Relaxed structures: TiCuAl

Films of TiCuAl with (11-20) faces were cut to different thicknesses. Each has the bulk's composition, and bare surfaces. The in-plane lattice was held at the bulk's, and all atoms relaxed.

The (11-20) surface of TiCuAl (P3m1), 4.2 Å film, relaxed in PBE (GPAW):
9
Lattice="6.745 0 0 0 4.8129 0 0 0 15.7787" pbc="T T F"
Al 2.332 4.064 6.467
Ti 6.647 2.499 6.584
Cu 4.487 0.663 6.676
Ti 0.041 0.041 7.889
Al 2.324 1.66 7.889
Cu 4.429 3.099 7.889
Cu 4.487 0.663 9.103
Ti 6.647 2.499 9.195
Al 2.332 4.064 9.312

The (11-20) surface of TiCuAl (P3m1), 5.6 Å film, relaxed in PBE (GPAW):
12
Lattice="6.745 0 0 0 4.8129 0 0 0 17.168" pbc="T T F"
Ti 6.708 2.452 6.483
Al 2.291 4.064 6.537
Cu 4.469 0.698 6.876
Cu 4.459 3.118 7.68
Al 2.326 1.669 7.799
Ti 6.727 0.032 8.018
Ti 6.727 2.438 9.15
Al 2.326 4.075 9.369
Cu 4.459 0.711 9.488
Cu 4.469 3.105 10.292
Al 2.291 1.657 10.631
Ti 6.708 0.045 10.685

The (11-20) surface of TiCuAl (P3m1), 6.9 Å film, relaxed in PBE (GPAW):
15
Lattice="6.745 0 0 0 4.8129 0 0 0 18.5573" pbc="T T F"
Ti 6.645 2.493 6.544
Al 2.353 4.052 6.515
Cu 4.467 0.697 6.795
Al 2.289 1.653 7.845
Cu 4.451 3.11 7.822
Ti 0.023 0.024 7.904
Cu 4.467 0.74 9.279
Ti 6.673 2.455 9.279
Al 2.364 4.031 9.279
Ti 0.023 0.024 10.653
Al 2.289 1.653 10.713
Cu 4.451 3.11 10.736
Cu 4.467 0.697 11.762
Ti 6.645 2.493 12.013
Al 2.353 4.052 12.043
